Relaxed structures: LaVO3

In LaVO3, every V atom was replaced by Al, Cr or Fe. Each began in the structure of LaVO3, and the atoms and the lattice relaxed within its symmetry.

LaVO3 (Pm-3m), spin-polarized, unstable to distortion according to a learned potential, relaxed in PBEsol (Quantum ESPRESSO):
{"group": "Pm-3m", "cell": {"a": 3.842}, "sites": [["La", "1b", 0.5, 0.5, 0.5], ["O", "3d", 0, 0, 0.5], ["V", "1a", 0, 0, 0]]}

LaCrO3 (Pm-3m), spin-polarized, not the ground state, unstable to distortion according to a learned potential, relaxed in PBEsol (Quantum ESPRESSO):
{"group": "Pm-3m", "cell": {"a": 3.849}, "sites": [["Cr", "1a", 0, 0, 0], ["La", "1b", 0.5, 0.5, 0.5], ["O", "3d", 0, 0, 0.5]]}

LaCrO3 (Pm-3m), held on the lattice of LaVO3, spin-polarized, relaxed in PBEsol (Quantum ESPRESSO):
{"group": "Pm-3m", "cell": {"a": 3.842}, "sites": [["Cr", "1a", 0, 0, 0], ["La", "1b", 0.5, 0.5, 0.5], ["O", "3d", 0, 0, 0.5]]}
